Relaxed structures: CsK3Cl4

Films of CsK3Cl4 with (11-20) faces were cut to different thicknesses. Each has the bulk's composition, and bare surfaces. Indices refer to the conventional cell of the ordered crystal (R-3m). The in-plane lattice was held at the bulk's, and all atoms relaxed.

The (11-20) surface of CsK3Cl4 (R-3m), 4.6 Å film, relaxed in PBE (Quantum ESPRESSO):
16
Lattice="15.3975 0.0008 0 -1.3802 7.8633 0 0 0 15.3114" pbc="T T F"
Cs -0.69 3.932 6.321
Cl 13.219 0.679 6.603
Cl 9.057 2.88 6.605
Cl 4.961 4.984 6.605
Cl 0.799 7.185 6.603
K 7.699 0 6.775
K 3.56 2.128 6.853
K 10.458 5.736 6.853
K 11.148 1.804 8.458
K 7.009 3.932 8.537
K 2.87 6.06 8.458
Cl 5.651 1.052 8.706
Cl 1.489 3.253 8.708
Cl 12.529 4.611 8.708
Cl 8.366 6.812 8.706
Cs 0 0 8.99

The (11-20) surface of CsK3Cl4 (R-3m), 6.9 Å film, relaxed in PBE (Quantum ESPRESSO):
24
Lattice="15.3975 0.0008 0 -1.3802 7.8633 0 0 0 17.6229" pbc="T T F"
Cs -0.69 3.932 6.3
Cl 13.028 0.744 6.478
Cl 0.99 7.12 6.478
K 7.699 0 6.699
K 3.65 2.124 6.722
Cl 9.049 2.88 6.652
Cl 4.968 4.984 6.652
K 10.367 5.74 6.722
Cs 0 0 8.811
Cl 5.665 1.044 8.811
K 11.132 1.837 8.811
Cl 1.519 3.132 8.811
K 7.009 3.932 8.811
Cl 12.498 4.732 8.811
K 2.886 6.028 8.811
Cl 8.352 6.82 8.811
K 7.699 0 10.924
K 3.65 2.124 10.901
K 10.367 5.74 10.901
Cl 9.049 2.88 10.971
Cl 4.968 4.984 10.971
Cl 13.028 0.744 11.145
Cl 0.99 7.12 11.145
Cs -0.69 3.932 11.323

The (11-20) surface of CsK3Cl4 (R-3m), 9.2 Å film, relaxed in PBE (Quantum ESPRESSO):
32
Lattice="15.3975 0.0008 0 -1.3802 7.8633 0 0 0 19.9343" pbc="T T F"
Cs -0.69 3.932 6.236
Cl 13.013 0.767 6.451
Cl 1.004 7.097 6.451
K 3.703 2.101 6.742
Cl 9.01 2.872 6.67
Cl 5.007 4.992 6.67
K 10.314 5.763 6.742
K 7.699 0 6.807
Cs 0 0 8.689
K 11.131 1.86 8.695
Cl 1.558 3.113 8.669
Cl 12.459 4.751 8.669
K 2.887 6.004 8.695
K 7.009 3.932 8.775
Cl 5.639 1.03 8.855
Cl 8.379 6.834 8.855
Cl 9.069 2.903 11.079
Cl 4.949 4.961 11.079
K 7.699 0 11.16
K 3.577 2.072 11.239
Cs -0.69 3.932 11.245
K 10.441 5.792 11.239
Cl 13.149 0.82 11.265
Cl 0.868 7.045 11.265
K 7.009 3.932 13.127
K 11.004 1.831 13.192
K 3.013 6.033 13.192
Cl 5.697 1.06 13.264
Cl 8.32 6.804 13.264
Cl 1.694 3.165 13.483
Cl 12.323 4.699 13.483
Cs 0 0 13.698

The (11-20) surface of CsK3Cl4 (R-3m), 11.6 Å film, relaxed in PBE (Quantum ESPRESSO):
40
Lattice="15.3975 0.0008 0 -1.3802 7.8633 0 0 0 22.2457" pbc="T T F"
Cs -0.69 3.932 6.222
Cl 12.984 0.778 6.435
Cl 1.033 7.086 6.435
K 3.738 2.095 6.725
Cl 8.983 2.881 6.693
Cl 5.034 4.983 6.693
K 10.28 5.769 6.725
K 7.699 0 6.804
Cs 0 0 8.651
K 11.103 1.87 8.739
Cl 1.578 3.089 8.661
Cl 12.439 4.775 8.661
K 2.914 5.994 8.739
Cl 5.657 1.033 8.876
K 7.009 3.932 8.862
Cl 8.36 6.831 8.876
K 7.699 0 11.123
Cl 13.058 0.862 11.123
K 3.588 2.064 11.123
Cl 9.09 2.912 11.123
Cs -0.69 3.932 11.123
Cl 4.927 4.952 11.123
K 10.429 5.8 11.123
Cl 0.959 7.002 11.123
Cl 5.657 1.033 13.37
K 7.009 3.932 13.384
Cl 8.36 6.831 13.37
K 11.103 1.87 13.506
K 2.914 5.994 13.506
Cs 0 0 13.595
Cl 1.578 3.089 13.584
Cl 12.439 4.775 13.584
K 7.699 0 15.442
K 3.738 2.095 15.521
K 10.28 5.769 15.521
Cl 8.983 2.881 15.553
Cl 5.034 4.983 15.553
Cl 12.984 0.778 15.811
Cl 1.033 7.086 15.811
Cs -0.69 3.932 16.024
